In3GaAl4Sb8 (Pm)

The starting structure is that of InSb (F-43m), with 1/2 of the In replaced by Al and 1/8 of the In replaced by Ga in one ordered arrangement.

How was it computed?
We optimised the atoms and lattice with plane-wave HSE06 in VASP, keeping the symmetry. We then ran G0W0@r2SCAN (VASP) on the result.

Computing times, on virtual CPUs of a shared Intel Xeon server
Method | k-points | One run
HSE06 (VASP) | 2×4×2 | not given
r2SCAN (VASP) | 3×5×2 | not given
rSCAN (GPAW) | 3×5×2 | 33 min on 8 CPUs
r2SCAN50 (VASP) | 2×3×1 | not given
G0W0@r2SCAN (VASP) | 2×4×1 | not given
evGW0@r2SCAN (VASP) | 2×3×1 | not given
One run is the wall time to compute the 16-atom cell from scratch, at fixed geometry with those k-points, plus any analysis of its bands, orbitals and charges, which differs between methods. Semilocal runs correct the energies, forces and stresses of HSE06 (VASP) for a coarse k-mesh, and a single run's time leaves them out.

The G0W0@r2SCAN gap is rough, as its basis and k-mesh aren't fully converged. Spin-orbit coupling is left out of the properties listed below, though the crystal holds Sb. The HSE06 k-mesh is coarse, which can put its gap about 0.05 eV off.

Where are the atoms?
The crystal is monoclinic (Pm). Its primitive cell in POSCAR format:
In3GaAl4Sb8
1.0
7.7261 0 -0.0021
0 4.4548 0
-2.5794 0 14.5497
Al Ga In Sb
4 1 3 8
Direct
0.9995 0 0.9997
0.2473 0 0.752
0.4999 0.5 0.0003
0.9989 0.5 0.4995
0.7518 0 0.2481
0.502 0 0.4999
0.249 0.5 0.2466
0.7538 0.5 0.7534
0.0497 0 0.1815
0.8229 0 0.4338
0.5519 0 0.6919
0.3117 0 0.9388
0.5736 0.5 0.1857
0.3006 0.5 0.4378
0.0719 0.5 0.6854
0.8154 0.5 0.9456

What does the calculation predict?
Method | Band gap (eV) | Formation energy (eV/atom) | Volume per atom (Å³)
HSE06 | 0.94 | −0.243 | 31.30
G0W0@r2SCAN | 1.06 | n/a | n/a

In HSE06 the gap is direct; the valence edge is mainly Sb p; the conduction edge is mainly Sb s and Ga s. The self-consistent evGW0@r2SCAN in the program VASP gives a band gap of 1.12 eV. r2SCAN50 typically makes a semiconductor's gap 2.2 eV too wide. The hybrid r2SCAN50 in the program VASP disagrees on the band gap, giving 2.97 eV. vdW-DF2 typically makes a semiconductor's gap 1.0 eV too narrow. VdW-DF2 in the program VASP disagrees on the band gap, giving 0.00 eV.

What is known of its stability?
At 0 K, the machine-learned potential MACE-MPA-0 finds no imaginary vibration in a supercell of 32 atoms.